Computed properties of LaY4 (R-3m)

The starting structure is a calculated one from the Alexandria database (agm003195056).

Method
The geometry is from r2SCAN (our DFT code, 500 eV cutoff) under symmetry constraints. Single-point runs followed with the hybrid HSE06 (our DFT code). Values from PBEsol (our DFT code) and the machine-learned potential MACE-MPA-0 follow a separate relaxation.

Computing times, on virtual CPUs of a shared AMD EPYC server
Method | k-points | One run
r2SCAN (our DFT code) | 12×12×12 | 74 s on 2 CPUs
r2SCAN (VASP) | 12×12×12 | not given
PBEsol (our DFT code) | 12×12×12 | 58 s on 1 CPU
r2SCAN+SOC (our DFT code) | 12×12×12 | 2.9 min on 2 CPUs
TASK (VASP) | 12×12×12 | not given
HSE06 (our DFT code) | 11×11×11 | 59 s on 16 CPUs
MACE-MPA-0 | n/a | under 1 s on 1 CPU
One run is the wall time to compute the 5-atom cell from scratch, at fixed geometry with those k-points, plus any analysis of its bands, orbitals and charges, which differs between methods.

HSE06 tends to make a metal's bands too wide and its moments too large, so a GGA is often nearer to measurement. The density of states is a broadened average over interpolated bands, and can be 20% or more from the value at the Fermi level itself.

Structure
data_LaY4
_symmetry_space_group_name_H-M 'R-3m'
_symmetry_Int_Tables_number 166
_cell_length_a 3.642
_cell_length_b 3.642
_cell_length_c 44.294
_cell_angle_alpha 90
_cell_angle_beta 90
_cell_angle_gamma 120
loop_
_atom_site_label
_atom_site_fract_x
_atom_site_fract_y
_atom_site_fract_z
Y1 0 0 0.1999
Y2 0 0 0.4012
La1 0 0 0

Stability
At 0 K, PBEsol finds no imaginary vibration at the zone centre. In r2SCAN it is unstable against its elements.

Properties
Property | Method and value
Formation energy (eV/atom) | r2SCAN gives 0.037, PBEsol gives 0.017, MACE-MPA-0 gives 0.022
Volume per atom (Å³) | r2SCAN gives 33.92, PBEsol gives 31.49, MACE-MPA-0 gives 33.37
Bulk modulus (GPa) | PBEsol gives 39, MACE-MPA-0 gives 39
Density of states at E_F (states/eV per atom) | r2SCAN gives 1.53, HSE06 gives 1.33, PBEsol gives 1.43
Shear modulus (GPa) | PBEsol gives 24, MACE-MPA-0 gives 21
Debye temperature from elasticity (K) | PBEsol gives 225, MACE-MPA-0 gives 211

It has no band gap in r2SCAN, and the states at the Fermi level are mainly Y d. It has none in HSE06 either.

Experiment
A sample of this composition has been made, with a cell that fits P63/mmc (Semenok et al., 2020).